Crystal record: Zr3MnAl3Si2 (P-62m)

The starting structure is a calculated one from the Alexandria database (agm002328604).

How was it computed?
The geometry is from r2SCAN (our DFT code, 500 eV cutoff) under symmetry constraints. Values from the hybrid HSE06 (our DFT code) and PBEsol (our DFT code) follow a separate relaxation.

Computing times, on virtual CPUs of a shared AMD EPYC server
Method | k-points | One run
r2SCAN (our DFT code) | 6×6×9 | 68 s on 1 CPU
PBEsol (our DFT code) | 6×6×9 | 36 s on 1 CPU
r2SCAN+rVV10 (our DFT code) | 6×6×9 | 59 s on 1 CPU
rMS-RPBEl (VASP) | 6×6×9 | not given
HSE06 (our DFT code) | 6×6×9 | 1.8 min on 6 CPUs
PBEsol+DMFT (w2dynamics) | 10×8×8 | not given
One run is the wall time to compute the 9-atom cell from scratch, at fixed geometry with those k-points, plus any analysis of its bands, orbitals and charges, which differs between methods. DMFT's k-points and times are for primitive cells, which can have fewer atoms, and one run covers its bands and all the iterations of its loop.

The properties listed below are for a state with no moment on Mn. The formation energy's elemental references include antiferromagnetic fcc Mn. HSE06 tends to make a metal's bands too wide and its moments too large, so a GGA is often nearer to measurement. The density of states is a broadened average over interpolated bands, and can be 20% or more from the value at the Fermi level itself.

Where are the atoms?
data_Zr3MnAl3Si2
_symmetry_space_group_name_H-M 'P-62m'
_symmetry_Int_Tables_number 189
_cell_length_a 6.584
_cell_length_b 6.584
_cell_length_c 3.988
_cell_angle_alpha 90
_cell_angle_beta 90
_cell_angle_gamma 120
loop_
_atom_site_label
_atom_site_fract_x
_atom_site_fract_y
_atom_site_fract_z
Al1 0 0.2338 0.5
Si1 0.3333 0.6667 0.5
Mn1 0 0 0
Zr1 0 0.5975 0

What does the calculation predict?
Property | r2SCAN | HSE06 | PBEsol
Formation energy (eV/atom) | −0.607 | −0.484 | −0.646
Volume per atom (Å³) | 16.63 | 16.54 | 16.34
Bulk modulus (GPa) | 136 | 137 | 138
Density of states at E_F (states/eV per atom) | 0.42 | 0.30 | 0.50
Shear modulus (GPa) | 91 | 96 | 89
Debye temperature from elasticity (K) | 543 | 555 | 534

It has no band gap in r2SCAN, and the states at the Fermi level are mainly Zr d and Mn d. It has none in HSE06 either. The machine-learned potential SevenNet-l3i5 disagrees on the shear modulus, giving 49 GPa. Dynamical mean-field theory (PBEsol+DMFT in w2dynamics; U = 6 eV and J = 0.76 eV on Mn d) describes the paramagnet at 600 K. Such results depend on U and J. The paramagnet is a Fermi liquid. It has a mass enhancement of 1.2 and no large unscreened d moment.

What is known of its stability?
At 0 K, PBEsol finds no imaginary vibration at the zone centre.